LaCuSnS3 (P21/m)

This crystal was built from YCuSnS3 (P21/m) by replacing Y by La.

How was it computed?
PBEsol: plane-wave DFT, gave the structure
HSE06: hybrid DFT, relaxed for itself
PET-OMAD-S: machine-learned potential, relaxed for itself

Computing times, on virtual CPUs of a shared AMD EPYC server
Method | k-points | One run
PBEsol | 7×3×4 | 67 s on 1 CPU
r2SCAN | 7×3×4 | 66 s on 1 CPU
Hartree-Fock | 4×2×2 | 4.5 min on 1 CPU
HSE06 | 4×2×3 | 90 s on 2 CPUs
PET-OMAD-S | n/a | under 1 s on 1 CPU
One run is the wall time to compute the 12-atom cell from scratch, at fixed geometry with those k-points, plus any analysis of its bands, orbitals and charges, which differs between methods. Semilocal runs correct the energies, forces and stresses of HSE06 for a coarse k-mesh, and a single run's time leaves them out.

The formation energy's elemental references include the S8 molecule. The HSE06 k-mesh is coarse, which can put its gap about 0.05 eV off. A review of the runs doubts the volume per atom, band gap and harmonic-mean electron mass from r2SCAN and HSE06, as this method may have relaxed the cell to another structure than the given one.

Where are the atoms?
The crystal is monoclinic (P21/m). Its primitive cell in extended XYZ format, in Å:
12
Lattice="4.0354 0 -0.0312 0 10.7778 0 -1.9587 0 6.2994" pbc="T T T"
S 0.003 8.083 0.946
S 2.073 2.694 5.322
S 0.028 6.278 4.493
S 2.048 4.5 1.775
S 2.048 0.889 1.775
S 0.028 9.889 4.493
Cu -0.008 8.083 5.932
Cu 2.085 2.694 0.336
La 0 5.389 0
La 0 0 0
Sn 1.557 8.083 3.208
Sn 0.52 2.694 3.06

What does the calculation predict?
Band gap (eV): PBEsol gives 1.20, HSE06 gives 2.28
Formation energy (eV/atom): PBEsol gives −1.110, HSE06 gives −1.207, PET-OMAD-S gives −1.081
Volume per atom (Å³): PBEsol gives 22.78, HSE06 gives 24.82, PET-OMAD-S gives 22.42
Mean static permittivity: PBEsol gives 24.7
Bulk modulus (GPa): PBEsol gives 36
Harmonic-mean electron mass (m_e): PBEsol gives 1.158, HSE06 gives 0.829

In PBEsol the gap is indirect; the valence edge is mainly S p and Cu d; the conduction edge is mainly La d. Hartree-Fock typically makes a semiconductor's gap 5.9 eV too wide. Hartree-Fock in a DFT program disagrees on the band gap, giving 7.29 eV.

What is known of its stability?
At 0 K, PBEsol finds it unstable, with imaginary vibration at the zone centre (down to 26i cm⁻¹).